Hexagonal InBN2 from first principles

InBN2 was modelled from AlBN2 (P-62m; itself made from BN by substitution) by replacing Al by In.

How was it computed?
The geometry is from rev-vdW-DF2 (Quantum ESPRESSO, 80 Ry cutoff) under symmetry constraints. Single-point runs followed with the hybrid HSE06@PBE (GPAW) and r2SCAN (GPAW).

Computing times, on virtual CPUs of a shared server
Method | k-points | One run
rev-vdW-DF2 (Quantum ESPRESSO) | 7×7×5 | not given
r2SCAN (GPAW) | 7×7×5 | 5.6 min on 6 CPUs
HSE06@PBE (GPAW) | 4×4×3 | 3.2 min on 4 CPUs
One run is the wall time to compute the 12-atom cell from scratch, at fixed geometry with those k-points, plus any analysis of its bands, orbitals and charges, which differs between methods.

A machine-learned potential finds that this structure, once disturbed, distorts and gains at least 245 meV per atom. The HSE06@PBE k-mesh misses a band edge, which was reached by a step of 0.32 eV along the rev-vdW-DF2 bands.

What does the calculation predict?
Property | Method and value
Band gap (eV) | rev-vdW-DF2 gives 1.18, HSE06@PBE gives 2.28, r2SCAN gives 1.43
Formation energy (eV/atom) | rev-vdW-DF2 gives −0.136
Volume per atom (Å³) | rev-vdW-DF2 gives 12.54

In rev-vdW-DF2 the gap is indirect; the valence edge is mainly N p; the conduction edge is mainly B p and In p. In VASP, rev-vdW-DF2 gives a band gap of 1.05 eV. Local-orbital LDA in the program CP2K disagrees on the formation energy, giving −0.331 eV/atom. LDA in the program VASP disagrees on the formation energy, giving −0.323 eV/atom.

Where are the atoms?
The crystal is hexagonal (P-62m). Its primitive cell in POSCAR format:
InBN2
1.0
5.2771 0 0
-2.6385 4.5701 0
0 0 6.2395
B N In
3 6 3
Direct
0.3333 0.6667 0.5
0.6667 0.3333 0.5
0 0 0
0.5842 0.5842 0.5
0.7344 0 0
0 0.4158 0.5
0 0.7344 0
0.4158 0 0.5
0.2656 0.2656 0
0.3333 0.6667 0
0.6667 0.3333 0
0 0 0.5